Relaxed structures: WPF

Hydrostatic pressure was applied to WPF. The atoms and the lattice relaxed at each pressure.

WPF (P-6m2), at 1 GPa, relaxed in PBE+D3(BJ) (VASP):
{"group": "P-6m2", "cell": {"a": 2.807, "c": 12.716}, "sites": [["F", "2g", 0, 0, 0.1286], ["P", "2i", "2/3", "1/3", 0.3482], ["W", "1b", 0, 0, 0.5], ["W", "1e", "2/3", "1/3", 0]]}

WPF (P-6m2), at 2 GPa, relaxed in PBE+D3(BJ) (VASP):
{"group": "P-6m2", "cell": {"a": 2.8, "c": 12.592}, "sites": [["F", "2g", 0, 0, 0.13], ["P", "2i", "2/3", "1/3", 0.3467], ["W", "1b", 0, 0, 0.5], ["W", "1e", "2/3", "1/3", 0]]}

WPF (P-6m2), at 3 GPa, relaxed in PBE+D3(BJ) (VASP):
{"group": "P-6m2", "cell": {"a": 2.794, "c": 12.49}, "sites": [["F", "2g", 0, 0, 0.1311], ["P", "2i", "2/3", "1/3", 0.3454], ["W", "1b", 0, 0, 0.5], ["W", "1e", "2/3", "1/3", 0]]}
